Relaxed structures: TiNbAl6

In TiNbAl6, one Al atom in 24 (next to 8 Al and 4 Nb) was replaced by Zn, Cd or Sn. All runs used one cell of 32 atoms, in which the atoms and the lattice relaxed.

TiNbAl6 (P4/mmm), relaxed in r2SCAN (VASP):
{"group": "P4/mmm", "cell": {"a": 3.822, "c": 8.585}, "sites": [["Al", "1b", 0, 0, 0.5], ["Al", "1c", 0.5, 0.5, 0], ["Al", "4i", 0, 0.5, 0.2517], ["Nb", "1a", 0, 0, 0], ["Ti", "1d", 0.5, 0.5, 0.5]]}

Zn substituting for Al (next to 8 Al and 4 Nb) in TiNbAl6 (P4/mmm), 1 in 24, relaxed in r2SCAN (VASP):
{"group": "I4/mmm", "cell": {"a": 7.643, "c": 17.179}, "sites": [["Al", "2b", 0, 0, 0.5], ["Al", "4c", 0, 0.5, 0], ["Al", "8f", 0.25, 0.25, 0.25], ["Al", "16n", 0, 0.2494, 0.1248], ["Al", "16n", 0, 0.2502, 0.3744], ["Nb", "8h", 0.2486, 0.2486, 0.5], ["Ti", "4d", 0, 0.5, 0.25], ["Ti", "4e", 0, 0, 0.2497], ["Zn", "2a", 0, 0, 0]]}

Zn substituting for Al (next to 8 Al and 4 Nb) in TiNbAl6 (P4/mmm), 1 in 24, relaxed in PBEsol (GPAW):
{"group": "I4/mmm", "cell": {"a": 7.635, "c": 17.173}, "sites": [["Al", "2a", 0, 0, 0], ["Al", "4c", 0, 0.5, 0], ["Al", "8f", 0.25, 0.25, 0.25], ["Al", "16n", 0, 0.2491, 0.3753], ["Al", "16n", 0, 0.2503, 0.1257], ["Nb", "8h", 0.2488, 0.2488, 0], ["Ti", "4d", 0, 0.5, 0.25], ["Ti", "4e", 0, 0, 0.2503], ["Zn", "2b", 0, 0, 0.5]]}

Cd substituting for Al (next to 8 Al and 4 Nb) in TiNbAl6 (P4/mmm), 1 in 24, relaxed in r2SCAN (VASP):
{"group": "I4/mmm", "cell": {"a": 7.69, "c": 17.214}, "sites": [["Al", "2a", 0, 0, 0], ["Al", "4c", 0, 0.5, 0], ["Al", "8f", 0.25, 0.25, 0.25], ["Al", "16n", 0, 0.2492, 0.126], ["Al", "16n", 0, 0.2524, 0.374], ["Cd", "2b", 0, 0, 0.5], ["Nb", "8h", 0.2432, 0.2432, 0], ["Ti", "4d", 0, 0.5, 0.25], ["Ti", "4e", 0, 0, 0.2509]]}

Cd substituting for Al (next to 8 Al and 4 Nb) in TiNbAl6 (P4/mmm), 1 in 24, relaxed in PBEsol (GPAW):
{"group": "I4/mmm", "cell": {"a": 7.678, "c": 17.207}, "sites": [["Al", "2a", 0, 0, 0], ["Al", "4c", 0, 0.5, 0], ["Al", "8f", 0.25, 0.25, 0.25], ["Al", "16n", 0, 0.2493, 0.126], ["Al", "16n", 0, 0.252, 0.3743], ["Cd", "2b", 0, 0, 0.5], ["Nb", "8h", 0.2435, 0.2435, 0], ["Ti", "4d", 0, 0.5, 0.25], ["Ti", "4e", 0, 0, 0.2509]]}

Sn substituting for Al (next to 8 Al and 4 Nb) in TiNbAl6 (P4/mmm), 1 in 24, relaxed in r2SCAN (VASP):
{"group": "I4/mmm", "cell": {"a": 7.687, "c": 17.233}, "sites": [["Al", "2a", 0, 0, 0], ["Al", "4c", 0, 0.5, 0], ["Al", "8f", 0.25, 0.25, 0.25], ["Al", "16n", 0, 0.2486, 0.1263], ["Al", "16n", 0, 0.254, 0.3714], ["Nb", "8h", 0.2468, 0.2468, 0], ["Sn", "2b", 0, 0, 0.5], ["Ti", "4d", 0, 0.5, 0.25], ["Ti", "4e", 0, 0, 0.2503]]}

Sn substituting for Al (next to 8 Al and 4 Nb) in TiNbAl6 (P4/mmm), 1 in 24, relaxed in PBEsol (GPAW):
{"group": "I4/mmm", "cell": {"a": 7.676, "c": 17.234}, "sites": [["Al", "2b", 0, 0, 0.5], ["Al", "4c", 0, 0.5, 0], ["Al", "8f", 0.25, 0.25, 0.25], ["Al", "16n", 0, 0.2486, 0.3737], ["Al", "16n", 0, 0.2537, 0.1286], ["Nb", "8h", 0.2469, 0.2469, 0.5], ["Sn", "2a", 0, 0, 0], ["Ti", "4d", 0, 0.5, 0.25], ["Ti", "4e", 0, 0, 0.2497]]}
